Relaxed structures: BiSbTe3

Sheets with different numbers of (0001) layers were taken from layered BiSbTe3, stacked as in the bulk. Each sheet stands free in vacuum, and its atoms and in-plane lattice relaxed.

BiSbTe3 (R3m), relaxed in PBE+D3(BJ) (Quantum ESPRESSO):
{"group": "R3m", "cell": {"a": 4.33, "c": 29.906}, "sites": [["Bi", "3a", 0, 0, 0.6004], ["Sb", "3a", 0, 0, 0.4001], ["Te", "3a", 0, 0, 0.002], ["Te", "3a", 0, 0, 0.2078], ["Te", "3a", 0, 0, 0.7897]]}

A sheet of BiSbTe3 (R3m), 2 layers, relaxed in PBE+D3(BJ) (Quantum ESPRESSO):
10
Lattice="4.3061 0 0 -2.153 3.7292 0 0 0 30.4479" pbc="T T F"
Te 0 2.486 6.457
Bi 2.153 1.243 8.222
Te 0 0 10.295
Sb 0 2.486 12.235
Te 2.153 1.243 13.936
Te 0 0 16.515
Bi 0 2.486 18.302
Te 2.153 1.243 20.359
Sb 0 0 22.313
Te 0 2.486 23.994
